Relaxed structures: ZrTiCl6

In ZrTiCl6, every Ti atom was replaced by Ge, Sn or Hf. Each began in the structure of ZrTiCl6, and the atoms and the lattice relaxed within its symmetry.

ZrTiCl6 (P-31m), spin-polarized, relaxed in rev-vdW-DF2 (VASP):
{"group": "P-31m", "cell": {"a": 6.255, "c": 5.884}, "sites": [["Cl", "6k", 0, 0.3187, 0.2592], ["Ti", "1b", 0, 0, 0.5], ["Zr", "1a", 0, 0, 0]]}

ZrSnCl6 (P-31m), held on the lattice of ZrTiCl6, relaxed in rev-vdW-DF2 (VASP):
{"group": "P-31m", "cell": {"a": 6.256, "c": 5.883}, "sites": [["Cl", "6k", 0, 0.3444, 0.2186], ["Sn", "1b", 0, 0, 0.5], ["Zr", "1a", 0, 0, 0]]}
